Relaxed structures: MgLa2GeO6

The amount of C in MgLa2GeO6 was varied, by putting it in place of one O atom in cells of 20 and 10 atoms. In each cell the atoms and the lattice relaxed.

C substituting for O in MgLa2GeO6 (R-3), 8.33% C, spin-polarized, relaxed in HSE06:
20
Lattice="-5.476 0.027 0.0326 -2.7145 -4.7992 0.047 2.694 -1.6743 9.1233" pbc="T T T"
O -4.296 -2.011 0.127
O -1.47 -2.367 0.237
Ge -5.42 -3.164 1.096
O -3.838 -3.941 1.945
C -6.552 -4.26 2.252
La -2.704 -1.768 2.295
O -0.11 -1.914 2.537
Mg -2.784 -4.891 3.492
O -2.696 -3.017 4.405
La -0.029 -3.213 4.629
O -4.409 -5.342 4.654
O 1.127 -0.946 4.883
Ge -2.798 -1.631 5.706
O -1.274 -2.366 6.565
La -2.778 -4.857 6.838
O -3.896 -2.736 6.796
O -0.128 -5.071 7.03
Mg -0.033 -3.229 7.981
O -2.57 -6.143 8.827
La -0.066 -6.447 9.056

C substituting for O in MgLa2GeO6 (R-3), 8.33% C, spin-polarized, relaxed in PBEsol:
20
Lattice="-5.4658 0.0336 0.0336 -2.7036 -4.783 0.0445 2.6892 -1.6675 9.1039" pbc="T T T"
O -4.282 -1.991 0.127
O -1.479 -2.381 0.229
Ge -5.407 -3.157 1.095
O -3.818 -3.927 1.95
C -6.544 -4.243 2.25
La -2.697 -1.744 2.288
O -0.119 -1.901 2.533
Mg -2.775 -4.862 3.483
O -2.667 -3.006 4.389
O -4.393 -5.303 4.642
La -0.038 -3.204 4.615
O 1.115 -0.948 4.859
Ge -2.793 -1.619 5.695
O -1.26 -2.343 6.562
La -2.762 -4.839 6.821
O -3.891 -2.738 6.779
O -0.145 -5.046 7.017
Mg -0.031 -3.218 7.961
O -2.537 -6.132 8.803
La -0.047 -6.415 9.044

C substituting for O in MgLa2GeO6 (R-3), 8.33% C, spin-polarized, relaxed in r2SCAN:
20
Lattice="-5.4859 0.032 0.0312 -2.715 -4.7974 0.0425 2.7029 -1.6698 9.1393" pbc="T T T"
O -4.281 -2.034 0.119
O -1.451 -2.331 0.233
Ge -5.429 -3.162 1.095
O -3.861 -3.97 1.952
C -6.577 -4.23 2.254
La -2.718 -1.742 2.296
O -5.551 -1.87 2.566
Mg -2.784 -4.881 3.497
O -2.733 -3.011 4.407
La -0.021 -3.218 4.632
O -4.394 -5.356 4.654
O 1.147 -0.908 4.89
Ge -2.8 -1.625 5.715
O -1.287 -2.396 6.575
La -2.777 -4.842 6.849
O -3.918 -2.71 6.804
O -0.088 -5.067 7.041
Mg -0.028 -3.227 7.99
O -2.599 -6.143 8.839
La 2.66 -1.658 9.033

C substituting for O in MgLa2GeO6 (R-3), 16.7% C, spin-polarized, relaxed in HSE06:
10
Lattice="2.7858 -1.5841 -4.5461 -2.7919 -1.6117 -4.5398 0.0203 3.298 -4.5802" pbc="T T T"
Mg -0.043 0.032 -10.235
O 1.179 -0.942 -8.898
O -1.148 -2.179 -7.106
C -1.077 2.19 -6.962
La 0.052 -0.107 -6.834
O 2.529 -0.141 -6.688
O 0.29 -1.369 -4.787
La 2.735 -1.516 -4.57
O 1.081 1.213 -4.53
Ge 0.031 0.06 -3.474

C substituting for O in MgLa2GeO6 (R-3), 16.7% C, spin-polarized, relaxed in PBEsol:
10
Lattice="2.7895 -1.5852 -4.507 -2.7913 -1.6139 -4.4976 0.0236 3.2716 -4.5288" pbc="T T T"
Mg -0.045 0.019 -10.136
O 1.197 -0.977 -8.852
O -1.149 -2.171 -7.011
C -1.103 2.175 -6.873
La 0.054 -0.097 -6.765
O 2.529 -0.122 -6.655
O 0.305 -1.405 -4.715
La 2.747 -1.534 -4.526
O 1.096 1.184 -4.508
Ge 0.036 0.048 -3.432

C substituting for O in MgLa2GeO6 (R-3), 16.7% C, spin-polarized, relaxed in r2SCAN:
10
Lattice="2.7903 -1.5976 -4.5232 -2.8171 -1.6281 -4.5287 0.0127 3.2871 -4.5484" pbc="T T T"
Mg -0.068 0.004 -10.188
O 1.185 -0.995 -8.897
O -1.184 -2.179 -7.04
C -1.114 2.183 -6.921
La 0.033 -0.105 -6.795
O 2.514 -0.124 -6.694
O 0.296 -1.416 -4.732
La 2.744 -1.543 -4.54
O 1.089 1.178 -4.52
Ge 0.028 0.049 -3.447
